Relaxed structures: TiC

Films of TiC with (110) faces were cut to different thicknesses. Each has the bulk's composition, and bare surfaces. The in-plane lattice was held at the bulk's, and all atoms relaxed.

The (110) surface of TiC (Fm-3m), 4.6 Å film, relaxed in PBE (Quantum ESPRESSO):
6
Lattice="3.0633 0 0 0 4.3321 0 0 0 16.0633" pbc="T T F"
C 1.532 0 6.496
Ti 1.532 2.166 6.612
Ti 0 0 8.032
C 0 2.166 8.032
Ti 1.532 2.166 9.451
C 1.532 0 9.567

The (110) surface of TiC (Fm-3m), 7.7 Å film, relaxed in PBE (Quantum ESPRESSO):
10
Lattice="3.0633 0 0 0 4.3321 0 0 0 19.1266" pbc="T T F"
C 1.532 0 6.496
Ti 1.532 2.166 6.634
Ti 0 0 8.01
C 0 2.166 7.988
C 1.532 0 9.563
Ti 1.532 2.166 9.563
Ti 0 0 11.117
C 0 2.166 11.139
Ti 1.532 2.166 12.493
C 1.532 0 12.631
